Relaxed structures: Si5Ge3Sn2

In Si5Ge3Sn2, one Si atom in 15 (site 4 of 5) was replaced by P or Sb. All runs used one cell of 30 atoms, in which the atoms and the lattice relaxed.

Si5Ge3Sn2 (Cm), relaxed in PBE (GPAW):
{"group": "Cm", "cell": {"a": 7.086, "b": 4.092, "c": 16.918, "beta": 97.98}, "sites": [["Ge", "2a", 0.0522, 0, 0.1562], ["Ge", "2a", 0.1015, 0, 0.3043], ["Ge", "2a", 0.4974, 0, 0.493], ["Si", "2a", 0.1455, 0.5, 0.9371], ["Si", "2a", 0.2514, 0, 0.7538], ["Si", "2a", 0.2984, 0, 0.8953], ["Si", "2a", 0.4043, 0.5, 0.712], ["Si", "2a", 0.4497, 0, 0.3491], ["Sn", "2a", 0.198, 0.5, 0.0934], ["Sn", "2a", 0.3516, 0.5, 0.5558]]}

P substituting for Si (site 4 of 5) in Si5Ge3Sn2 (Cm), 1 in 15, spin-polarized, relaxed in PBE (GPAW):
30
Lattice="-6.1563 -3.5544 0.0026 6.1428 -3.5309 -0.0013 2.0471 1.1819 16.6948" pbc="T T T"
Si -2.054 -1.194 1.049
Si 2.039 -1.174 1.048
P -0.01 -4.724 1.086
Si -4.083 -2.377 1.743
Si 4.071 -2.368 1.736
Si 0 -2.34 1.742
Si 2.03 -5.894 4.104
Si -0.003 -2.373 4.104
Si 4.103 -2.349 4.101
Si -2.057 -3.542 4.782
Si 2.05 -3.534 4.787
Si 0.004 -0.002 4.781
Sn -2.062 -3.546 7.406
Sn 2.041 -3.54 7.413
Sn -0.002 -0.005 7.404
Ge -0.011 -4.724 8.46
Ge -2.047 -1.184 8.465
Ge 2.051 -1.173 8.464
Si -0.016 -4.727 10.876
Si -2.055 -1.19 10.877
Si 2.042 -1.177 10.875
Ge 2.038 -5.893 11.621
Ge 0.002 -2.366 11.621
Ge 4.086 -2.359 11.618
Ge -4.116 -2.383 14.109
Ge -0.022 -2.365 14.108
Ge 4.091 -2.356 14.107
Sn -2.064 -3.549 15.145
Sn 2.039 -3.541 15.148
Sn -0.006 -0.005 15.144

Sb substituting for Si (site 4 of 5) in Si5Ge3Sn2 (Cm), 1 in 15, relaxed in PBE (GPAW):
30
Lattice="-6.2129 -3.587 0.0053 6.2007 -3.5659 -0.0026 2.0605 1.1896 16.786" pbc="T T T"
Sb -0.014 -4.772 1.063
Si -2.075 -1.203 1.057
Si 2.058 -1.189 1.055
Si -3.971 -2.494 1.841
Si 3.96 -2.478 1.832
Si -0.007 -2.185 1.839
Si -4.13 -2.403 4.199
Si -0.008 -2.369 4.197
Si 4.115 -2.388 4.192
Si 2.056 -3.577 4.847
Si -2.066 -3.584 4.857
Si 6.202 -3.556 4.852
Sn -2.073 -3.588 7.483
Sn 2.048 -3.581 7.47
Sn 6.195 -3.56 7.478
Ge -0.006 -4.768 8.512
Ge 4.124 -4.761 8.486
Ge 2.065 -1.194 8.486
Si -0.01 -4.77 10.925
Si 4.116 -4.763 10.905
Si 2.058 -1.2 10.905
Ge -4.144 -2.407 11.646
Ge -0.019 -2.378 11.643
Ge 4.138 -2.375 11.639
Ge -4.152 -2.449 14.142
Ge -0.06 -2.364 14.139
Ge 4.166 -2.359 14.134
Sn 2.056 -3.577 14.99
Sn -2.082 -3.585 15.215
Sn 6.193 -3.57 15.21
